Relaxed structures: Pt3Se4Te2

Films of Pt3Se4Te2 with (010) faces were cut to different thicknesses. Each has the bulk's composition, and bare surfaces. Indices refer to the conventional cell of the ordered crystal (C2/m). On the hexagonal axes of the simpler crystal in which Se and Te aren't told apart, (010) is of the type {11-20}. The in-plane lattice was held at the bulk's, and all atoms relaxed.

Pt3Se4Te2 (C2/m), relaxed in PBE (VASP):
{"group": "C2/m", "cell": {"a": 20.15, "b": 3.88, "c": 5.472, "beta": 90.37}, "sites": [["Pt", "2a", 0, 0, 0], ["Pt", "4i", 0.1683, 0.5, 0.9884], ["Se", "4i", 0.0586, 0.5, 0.2159], ["Se", "4i", 0.2209, 0, 0.2315], ["Te", "4i", 0.1115, 0, 0.7249]]}

Pt3Se4Te2 (C2/m), relaxed in PBEsol (CP2K) (doubtful: it relaxed to a cell whose proportions differ from the given one's by over 8%):
{"group": "C2/m", "cell": {"a": 20.104, "b": 3.879, "c": 5.057, "beta": 90.57}, "sites": [["Pt", "2a", 0, 0, 0], ["Pt", "4i", 0.1686, 0.5, 0.9959], ["Se", "4i", 0.0579, 0.5, 0.2363], ["Se", "4i", 0.2224, 0, 0.2509], ["Te", "4i", 0.1117, 0, 0.7074]]}

The (010) surface of Pt3Se4Te2 (C2/m), 3.9 Å film, relaxed in PBE (VASP):
18
Lattice="5.4806 0.0015 0 -0.1326 20.147 0 0 0 14.9375" pbc="T T F"
Se 1.29 2.07 5.085
Se 4.058 18.079 5.085
Pt 0 0 5.374
Te 3.669 1.612 6.365
Pt 5.347 3.575 6.427
Pt 0.001 16.573 6.427
Te 1.679 18.537 6.365
Se 3.87 5.435 7.024
Se 1.478 14.713 7.024
Se 1.544 4.64 7.913
Se 3.804 15.509 7.913
Pt 0.067 6.5 8.511
Pt 5.281 13.649 8.511
Te 1.746 8.463 8.573
Te 3.602 11.685 8.573
Pt -0.066 10.074 9.564
Se 4.124 8.005 9.853
Se 1.224 12.143 9.853

The (010) surface of Pt3Se4Te2 (C2/m), 3.9 Å film, relaxed in PBEsol (CP2K):
18
Lattice="5.0571 -0.0096 0 -0.1632 20.1026 0 0 0 14.9375" pbc="T T F"
Se 1.124 2.152 4.745
Se 3.77 17.941 4.745
Pt 0 0 5.049
Te 3.298 1.612 6.123
Te 1.596 18.481 6.123
Pt 4.922 3.613 6.25
Pt -0.028 16.48 6.25
Se 3.552 5.473 7.036
Se 1.342 14.62 7.036
Se 1.423 4.569 7.902
Se 3.471 15.524 7.902
Pt 0.053 6.429 8.687
Pt 4.84 13.664 8.687
Te 1.678 8.43 8.815
Te 3.216 11.663 8.815
Pt -0.082 10.051 9.888
Se 3.852 7.89 10.193
Se 1.042 12.203 10.193

The (010) surface of Pt3Se4Te2 (C2/m), 5.8 Å film, relaxed in PBE (VASP):
27
Lattice="5.4806 0.0015 0 -0.1326 20.147 0 0 0 16.8749" pbc="T T F"
Se 4.174 5.422 6.644
Te 1.461 7.982 6.604
Te 3.887 12.166 6.604
Se 1.174 14.727 6.644
Se 1.288 1.327 6.685
Se 4.06 18.822 6.685
Pt 0.02 3.395 6.805
Pt -0.066 10.074 6.849
Pt 5.328 16.753 6.805
Pt 0 0 8.437
Te 3.782 2.115 8.437
Se 1.447 4.605 8.437
Pt -0.016 6.68 8.437
Se 3.937 8.724 8.437
Se 1.41 11.425 8.437
Pt 5.364 13.469 8.437
Se 3.901 15.544 8.437
Te 1.566 18.034 8.437
Pt -0.066 10.074 10.026
Pt 0.02 3.395 10.07
Pt 5.328 16.753 10.07
Se 1.288 1.327 10.19
Se 4.174 5.422 10.231
Se 1.174 14.727 10.231
Se 4.06 18.822 10.19
Te 1.461 7.982 10.271
Te 3.887 12.166 10.271

The (010) surface of Pt3Se4Te2 (C2/m), 5.8 Å film, relaxed in PBEsol (CP2K):
27
Lattice="5.0571 -0.0096 0 -0.1632 20.1026 0 0 0 16.8749" pbc="T T F"
Te 1.444 7.94 6.512
Te 3.45 12.153 6.512
Se 1.257 1.279 6.641
Se 3.637 18.814 6.641
Se 3.803 5.42 6.668
Pt -0.082 10.051 6.748
Se 1.091 14.673 6.668
Pt 0.063 3.398 6.763
Pt 4.831 16.695 6.763
Pt 0 0 8.437
Te 3.406 2.118 8.437
Se 1.547 4.61 8.437
Pt 0.043 6.681 8.437
Se 3.596 8.724 8.437
Se 1.298 11.368 8.437
Pt 4.85 13.412 8.437
Se 3.347 15.483 8.437
Te 1.488 17.975 8.437
Pt 0.063 3.398 10.111
Pt -0.082 10.051 10.127
Pt 4.831 16.695 10.111
Se 1.257 1.279 10.234
Se 3.803 5.42 10.207
Se 1.091 14.673 10.207
Se 3.637 18.814 10.234
Te 1.444 7.94 10.362
Te 3.45 12.153 10.362

The (010) surface of Pt3Se4Te2 (C2/m), 7.7 Å film, relaxed in PBE (VASP):
36
Lattice="5.4806 0.0015 0 -0.1326 20.147 0 0 0 18.8124" pbc="T T F"
Te 0.881 7.741 6.306
Te 4.467 12.407 6.306
Se 1.083 1.414 6.366
Se 4.498 5.796 6.395
Se 0.85 14.352 6.395
Se 4.265 18.735 6.366
Pt 0.132 3.601 6.666
Pt 5.216 16.547 6.666
Pt -0.066 10.074 6.972
Pt 0 0 8.168
Te 3.926 2.212 8.223
Te 1.422 17.936 8.223
Se 1.366 4.631 8.498
Se 3.981 15.518 8.498
Pt 0.001 6.739 8.65
Pt 5.347 13.41 8.65
Se 4.149 8.87 8.799
Se 1.199 11.279 8.799
Se 1.265 1.205 10.013
Se 4.083 18.943 10.013
Pt 5.414 3.336 10.162
Pt -0.066 16.812 10.162
Se 4.048 5.444 10.315
Se 1.3 14.704 10.315
Te 1.488 7.863 10.589
Pt -0.066 10.074 10.645
Te 3.859 12.286 10.589
Pt 0 0 11.84
Pt 5.282 6.474 12.146
Pt 0.066 13.675 12.146
Se 0.916 4.279 12.417
Se 4.331 8.661 12.447
Se 1.017 11.487 12.447
Se 4.432 15.87 12.417
Te 4.534 2.334 12.506
Te 0.814 17.815 12.506

The (010) surface of Pt3Se4Te2 (C2/m), 7.7 Å film, relaxed in PBEsol (CP2K):
36
Lattice="5.0571 -0.0096 0 -0.1632 20.1026 0 0 0 18.8124" pbc="T T F"
Se 4.121 5.741 6.356
Te 1.047 7.738 6.399
Te 3.846 12.355 6.399
Se 0.773 14.352 6.356
Se 1.121 1.37 6.452
Se 3.773 18.723 6.452
Pt 0.128 3.575 6.654
Pt 4.766 16.518 6.654
Pt -0.082 10.051 6.871
Pt 0 0 8.262
Te 3.494 2.186 8.257
Te 1.4 17.907 8.257
Se 1.344 4.608 8.532
Se 3.55 15.485 8.532
Pt -0.035 6.701 8.617
Pt 4.929 13.392 8.617
Se 3.705 8.827 8.714
Se 1.189 11.266 8.714
Se 1.27 1.215 10.099
Se 3.623 18.878 10.099
Pt 5.01 3.34 10.195
Pt -0.116 16.753 10.195
Se 3.632 5.434 10.28
Se 1.262 14.659 10.28
Te 1.481 7.856 10.556
Pt -0.082 10.051 10.551
Te 3.413 12.237 10.556
Pt 0 0 11.942
Pt 4.847 6.467 12.158
Pt 0.047 13.626 12.158
Te 3.928 2.304 12.413
Se 3.855 8.672 12.361
Se 1.039 11.421 12.361
Te 0.966 17.789 12.413
Se 0.854 4.301 12.456
Se 4.04 15.792 12.456
